Relaxed structures: Nb2O5

In Nb2O5 at 7.5 GPa, every O atom was replaced by S or Se. Each began in the structure of Nb2O5, and the atoms and the lattice relaxed at 7.5 GPa within its symmetry.

Nb2S5 (I4/mmm), at 7.5 GPa, relaxed in PBEsol (VASP):
{"group": "I4/mmm", "cell": {"a": 6.542, "c": 7.612}, "sites": [["Nb", "4e", 0, 0, 0.2828], ["S", "2a", 0, 0, 0], ["S", "8f", 0.25, 0.25, 0.25]]}

Nb2Se5 (I4/mmm), at 7.5 GPa, relaxed in PBEsol (VASP):
{"group": "I4/mmm", "cell": {"a": 6.683, "c": 7.564}, "sites": [["Nb", "4e", 0, 0, 0.3356], ["Se", "2a", 0, 0, 0], ["Se", "8f", 0.25, 0.25, 0.25]]}
